Relaxed structures: La3Fe2Cu2Si4

One point defect at a time was put into La3Fe2Cu2Si4: Fe vacancy; Cu-on-La antisite (15-fold site); B interstitial. The perfect cell has 33 atoms. Its lattice was held, and the atoms relaxed.

La3Fe2Cu2Si4 (Immm), relaxed in r2SCAN:
{"group": "Immm", "cell": {"a": 4.132, "b": 4.202, "c": 23.715}, "sites": [["Cu", "4j", 0, 0.5, 0.1], ["Fe", "4i", 0, 0, 0.2487], ["La", "2a", 0, 0, 0], ["La", "4j", 0, 0.5, 0.3463], ["Si", "4i", 0, 0, 0.4487], ["Si", "4j", 0, 0.5, 0.206]]}

La3Fe2Cu2Si4 (Immm), relaxed in PBEsol:
{"group": "Immm", "cell": {"a": 4.097, "b": 4.136, "c": 23.557}, "sites": [["Cu", "4j", 0, 0.5, 0.1003], ["Fe", "4i", 0, 0, 0.2488], ["La", "2a", 0, 0, 0], ["La", "4j", 0, 0.5, 0.3466], ["Si", "4i", 0, 0, 0.4488], ["Si", "4j", 0, 0.5, 0.2051]]}

A neutral Fe vacancy in La3Fe2Cu2Si4 (Immm), 33-atom cell, relaxed in r2SCAN:
32
Lattice="4.132 4.2016 0 8.2641 -4.2016 0 2.066 2.1008 -11.8576" pbc="T T T"
La 10.33 2.101 -11.85
Si 8.264 0 -10.618
Si 12.397 0.016 -10.641
Si 8.263 4.185 -10.641
Cu 6.196 -0.044 -9.454
Cu 10.332 0.044 -9.454
Cu 6.198 4.202 -9.5
La 4.132 2.101 -8.25
La 8.274 2.093 -8.16
La 12.386 2.108 -8.16
Si 6.198 4.202 -7.009
Si 6.174 0.028 -6.932
Si 10.354 -0.028 -6.932
Fe 2.074 2.092 -5.971
Fe 6.19 2.109 -5.971
Fe 4.092 0.038 -5.898
Fe 8.264 0 -5.881
Fe 4.172 4.163 -5.898
Si 8.308 -2.127 -4.91
Si 4.132 2.101 -4.858
Si 8.22 2.127 -4.91
La 6.189 -0.021 -3.698
La 10.339 0.021 -3.698
La 2.066 0 -3.621
Cu 8.251 -2.094 -2.403
Cu 4.132 2.101 -2.367
Cu 8.277 2.094 -2.403
Si 6.198 -2.101 -1.212
Si 10.322 -2.084 -1.227
Si 6.207 2.084 -1.227
La 8.269 -4.194 -0.007
La 4.127 -0.008 -0.007

A neutral Fe vacancy in La3Fe2Cu2Si4 (Immm), 33-atom cell, relaxed in PBEsol:
32
Lattice="4.097 4.1361 0 8.1939 -4.1361 0 2.0485 2.068 -11.7783" pbc="T T T"
La 10.242 2.068 -11.772
Si 8.194 0 -10.551
Si 12.291 0.02 -10.571
Si 8.193 4.116 -10.571
Cu 6.141 -0.058 -9.374
Cu 10.247 0.058 -9.374
Cu 6.145 4.136 -9.431
La 4.097 2.068 -8.191
La 8.18 2.052 -8.125
La 12.305 2.084 -8.125
Si 6.145 4.136 -6.979
Si 6.115 -0.026 -6.876
Si 10.273 0.026 -6.876
Fe 10.242 -2.061 -5.927
Fe 4.05 0.042 -5.861
Fe 6.146 2.061 -5.927
Fe 4.144 4.094 -5.861
Fe 8.194 0 -5.848
Si 8.197 -2.096 -4.885
Si 8.191 2.096 -4.885
Si 4.097 2.068 -4.804
La 6.145 -0.009 -3.656
La 10.243 0.009 -3.656
La 2.048 0 -3.603
Cu 8.179 -2.066 -2.401
Cu 4.097 2.068 -2.356
Cu 8.209 2.066 -2.401
Si 6.145 -2.068 -1.203
Si 10.232 -2.051 -1.217
Si 6.156 2.051 -1.217
La 8.201 -4.126 -0.006
La 4.09 -0.01 -0.006

A neutral Cu-on-La antisite (15-fold site) in La3Fe2Cu2Si4 (Immm), 33-atom cell, relaxed in r2SCAN:
33
Lattice="4.132 4.2016 0 8.2641 -4.2016 0 2.066 2.1008 -11.8576" pbc="T T T"
La 10.328 -2.097 -11.815
La 6.198 2.101 -11.841
La 10.332 2.097 -11.815
Si 8.264 0.041 -10.634
Si 4.132 4.161 -10.634
Si 8.264 4.202 -10.636
Cu 6.238 -0.04 -9.455
Cu 10.33 0 -9.451
Cu 6.158 4.242 -9.455
La 4.117 2.097 -8.25
La 8.279 2.105 -8.25
Cu 8.264 -2.101 -7.614
Si 6.218 -0.017 -7.013
Si 10.33 0 -7.025
Si 6.178 4.218 -7.013
Fe 10.299 -2.091 -6.017
Fe 4.132 0 -5.951
Fe 8.272 -0.044 -5.965
Fe 12.388 0.044 -5.965
Fe 6.198 2.101 -6.006
Fe 10.362 2.091 -6.017
Si 8.264 -2.101 -4.884
Si 4.111 2.127 -4.933
Si 8.285 2.074 -4.933
La 2.065 0.01 -3.711
La 6.199 -0.01 -3.711
La 10.33 0 -3.697
Cu 8.264 -2.101 -2.354
Cu 4.135 2.11 -2.38
Cu 8.261 2.092 -2.38
Si 6.2 -2.101 -1.206
Si 10.328 -2.1 -1.206
Si 6.198 2.101 -1.221

A neutral Cu-on-La antisite (15-fold site) in La3Fe2Cu2Si4 (Immm), 33-atom cell, relaxed in PBEsol:
33
Lattice="4.097 4.1361 0 8.1939 -4.1361 0 2.0485 2.068 -11.7783" pbc="T T T"
La 6.145 2.068 -11.752
La 2.055 2.075 -11.741
La 10.236 2.061 -11.741
Si 8.193 0.033 -10.56
Si 4.098 4.103 -10.56
Si 8.194 4.136 -10.564
Cu 6.183 -0.057 -9.386
Cu 10.242 0 -9.389
Cu 6.108 4.193 -9.386
La 4.089 2.069 -8.192
La 8.202 2.067 -8.192
Cu 8.194 -2.068 -7.646
Si 6.163 -0.02 -6.98
Si 10.242 0 -7
Si 6.128 4.156 -6.98
Fe 10.203 -2.055 -5.972
Fe 6.145 2.068 -5.956
Fe 10.282 2.055 -5.972
Fe 8.203 -0.053 -5.928
Fe 4.097 0 -5.901
Fe 12.282 0.053 -5.928
Si 8.219 2.035 -4.885
Si 4.072 2.102 -4.885
Si 8.194 -2.068 -4.82
La 2.055 0.007 -3.674
La 6.139 -0.007 -3.674
La 10.242 0 -3.656
Cu 8.19 2.05 -2.377
Cu 4.101 2.086 -2.377
Cu 8.194 -2.068 -2.346
Si 6.142 -2.069 -1.191
Si 2.052 2.069 -1.191
Si 6.145 2.068 -1.207

A neutral B interstitial in La3Fe2Cu2Si4 (Immm), 33-atom cell, relaxed in r2SCAN:
34
Lattice="4.132 4.2016 0 8.2641 -4.2016 0 2.066 2.1008 -11.8576" pbc="T T T"
Si 8.249 4.202 -10.653
Si 8.248 -0.132 -10.645
Si 12.382 0.132 -10.645
B 12.381 2.101 -10.619
Cu 6.175 -0.004 -9.474
Cu 6.19 4.206 -9.474
Cu 10.315 0 -9.447
La 4.127 2.105 -8.19
La 8.238 2.097 -8.19
La 12.381 2.101 -8.038
Si 6.174 0.006 -6.958
Si 6.191 4.195 -6.958
Si 10.315 0 -6.943
Fe 10.323 -2.105 -5.922
Fe 4.117 0 -5.876
Fe 8.243 0.003 -5.863
Fe 12.386 -0.003 -5.863
Fe 6.183 2.101 -5.939
Fe 10.307 2.105 -5.922
Si 4.12 2.099 -4.867
Si 8.245 2.102 -4.867
Si 8.249 -2.101 -4.84
La 2.066 -0.014 -3.645
La 6.167 0.014 -3.645
La 10.315 0 -3.646
Cu 8.249 -2.101 -2.384
Cu 4.125 2.112 -2.384
Cu 8.24 2.089 -2.384
Si 6.153 -2.091 -1.255
Si 2.08 2.091 -1.255
Si 6.183 2.101 -1.228
La 0.1 0.031 -0.082
La 8.133 -0.031 -0.082
La 4.117 0 -0.005

A neutral B interstitial in La3Fe2Cu2Si4 (Immm), 33-atom cell, relaxed in PBEsol:
34
Lattice="4.097 4.1361 0 8.1939 -4.1361 0 2.0485 2.068 -11.7783" pbc="T T T"
Si 8.176 -0.09 -10.566
Si 12.278 0.09 -10.566
B 12.275 2.068 -10.567
Si 8.179 4.136 -10.58
Cu 6.122 -0.019 -9.404
Cu 10.227 0 -9.38
Cu 6.138 4.155 -9.404
La 4.092 2.068 -8.144
La 8.168 2.068 -8.144
La 12.276 2.068 -8.01
Si 6.122 0.004 -6.931
Si 10.227 0 -6.916
Si 6.138 4.132 -6.931
Fe 10.236 -2.072 -5.88
Fe 6.13 2.068 -5.899
Fe 10.219 2.072 -5.88
Fe 4.082 0 -5.839
Fe 8.172 0.003 -5.831
Fe 12.282 -0.003 -5.831
Si 8.179 -2.068 -4.795
Si 4.086 2.068 -4.814
Si 8.175 2.068 -4.814
La 2.047 -0.01 -3.611
La 6.116 0.01 -3.611
La 10.227 0 -3.617
Cu 8.179 -2.068 -2.369
Cu 4.09 2.078 -2.371
Cu 8.17 2.059 -2.371
Si 6.102 -2.071 -1.237
Si 2.061 2.07 -1.237
Si 6.13 2.068 -1.217
La 0.1 0.03 -0.081
La 8.063 -0.03 -0.081
La 4.082 0 -0.003
